Tetragonal Rb2SBr4 from first principles

Rb2SBr4 was modelled from Rb2SeBr4 (I4/mmm) by replacing Se by S.

HSE06: hybrid DFT (our DFT code), gave the structure
G0W0@PBEsol: many-body GW (VASP), at the HSE06 geometry
r2SCAN: meta-GGA DFT (our DFT code), relaxed for itself
r2SCAN+SOC: meta-GGA DFT (our DFT code), relaxed for itself

Computing times, on virtual CPUs of a shared AMD EPYC server
Method | k-points | One run
HSE06 (our DFT code) | 4×4×4 | 47 s on 2 CPUs
HSE06 (VASP) | 2×2×2 | not given
r2SCAN (our DFT code) | 4×4×4 | 25 s on 1 CPU
r2SCAN+SOC (our DFT code) | 4×4×4 | 42 s on 1 CPU
HLE17 (VASP) | 4×4×4 | not given
DD-PBE0 (VASP) | 3×3×3 | not given
G0W0@PBEsol (VASP) | 4×4×4 | not given
evGW0@PBEsol (VASP) | 2×2×2 | not given
One run is the wall time to compute the 7-atom cell from scratch, at fixed geometry with those k-points, plus any analysis of its bands, orbitals and charges, which differs between methods. One run of DD-PBE0 (VASP) leaves out the run for its permittivity. Semilocal runs correct the energies, forces and stresses of HSE06 (VASP) for a coarse k-mesh, and a single run's time leaves them out.

The G0W0@PBEsol gap is rough, as its basis and k-mesh aren't fully converged. The formation energy's elemental references include the Br2 molecule and the S8 molecule.

The crystal is tetragonal, I4/mmm (No. 139), with a = 7.686 Å, c = 9.284 Å. Its sites are S 2a (0, 0, 0); Br 8h (0.230, 0.230, 0); Rb 4d (0, 1/2, 1/4). Rb has 8 Br at 3.58 Å; S has 4 Br at 2.50 Å.

At 0 K, HSE06 finds no imaginary vibration at the zone centre.

Property | HSE06 | G0W0@PBEsol | r2SCAN | r2SCAN+SOC
Band gap (eV) | 3.09 | 4.07 | 2.10 | 2.09
Formation energy (eV/atom) | −1.085 | n/a | −1.227 | −1.226
Volume per atom (Å³) | 39.18 | n/a | 37.83 | 37.83
Harmonic-mean electron mass (m_e) | n/a | n/a | 0.716 | 0.716
Highest TO phonon at Γ (cm⁻¹) | 209 | n/a | 215 | n/a

In HSE06 the gap is indirect; the valence edge is mainly S p and Br p. The self-consistent evGW0@PBEsol in the program VASP gives a band gap of 4.47 eV. HLE17 in the program VASP disagrees on the harmonic-mean electron mass, giving 1.172 m_e. Local-orbital LDA in the program CP2K disagrees on the volume per atom, giving 33.85 Å³.